Relaxed structures: Ti8C5

In Ti8C5, one C atom in 20 (site 2 of 3) was replaced by N or O. All runs used one cell of 52 atoms, in which the atoms and the lattice relaxed.

N substituting for C (site 2 of 3) in Ti8C5 (R-3m), 1 in 20, relaxed in PBEsol:
{"group": "R-3m", "cell": {"a": 12.129, "c": 14.725}, "sites": [["C", "3a", 0, 0, 0], ["C", "9d", 0, 0.5, 0.5], ["C", "9e", 0, 0.5, 0], ["C", "18g", 0, 0.2494, 0.5], ["C", "18h", 0.0834, 0.1668, 0.1666], ["N", "3b", 0, 0, 0.5], ["Ti", "6c", 0, 0, 0.2442], ["Ti", "18h", 0.0001, 0.5001, 0.2448], ["Ti", "18h", 0.0812, 0.1624, 0.9125], ["Ti", "18h", 0.0851, 0.1701, 0.4212], ["Ti", "36i", 0.0047, 0.2524, 0.2458]]}

N substituting for C (site 2 of 3) in Ti8C5 (R-3m), 1 in 20, relaxed in r2SCAN:
{"group": "R-3m", "cell": {"a": 12.221, "c": 14.849}, "sites": [["C", "3a", 0, 0, 0], ["C", "9d", 0, 0.5, 0.5], ["C", "9e", 0, 0.5, 0], ["C", "18g", 0, 0.2493, 0.5], ["C", "18h", 0.0834, 0.1669, 0.1666], ["N", "3b", 0, 0, 0.5], ["Ti", "6c", 0, 0, 0.2437], ["Ti", "18h", 0.0002, 0.5001, 0.2442], ["Ti", "18h", 0.0811, 0.1623, 0.9123], ["Ti", "18h", 0.0851, 0.1703, 0.4212], ["Ti", "36i", 0.0048, 0.2526, 0.2456]]}

O substituting for C (site 2 of 3) in Ti8C5 (R-3m), 1 in 20, relaxed in PBEsol:
{"group": "R-3m", "cell": {"a": 12.128, "c": 14.734}, "sites": [["C", "3a", 0, 0, 0], ["C", "9d", 0, 0.5, 0.5], ["C", "9e", 0, 0.5, 0], ["C", "18g", 0, 0.249, 0.5], ["C", "18h", 0.0834, 0.1668, 0.1665], ["O", "3b", 0, 0, 0.5], ["Ti", "6c", 0, 0, 0.244], ["Ti", "18h", 0.0001, 0.5001, 0.2448], ["Ti", "18h", 0.0812, 0.1624, 0.9125], ["Ti", "18h", 0.0862, 0.1725, 0.42], ["Ti", "36i", 0.0045, 0.2524, 0.2457]]}

O substituting for C (site 2 of 3) in Ti8C5 (R-3m), 1 in 20, relaxed in r2SCAN:
{"group": "R-3m", "cell": {"a": 12.22, "c": 14.858}, "sites": [["C", "3a", 0, 0, 0], ["C", "9d", 0, 0.5, 0.5], ["C", "9e", 0, 0.5, 0], ["C", "18g", 0, 0.2487, 0.5], ["C", "18h", 0.0834, 0.1669, 0.1665], ["O", "3b", 0, 0, 0.5], ["Ti", "6c", 0, 0, 0.2434], ["Ti", "18h", 0.0001, 0.5001, 0.2442], ["Ti", "18h", 0.0811, 0.1622, 0.9123], ["Ti", "18h", 0.0864, 0.1729, 0.4199], ["Ti", "36i", 0.0047, 0.2525, 0.2454]]}
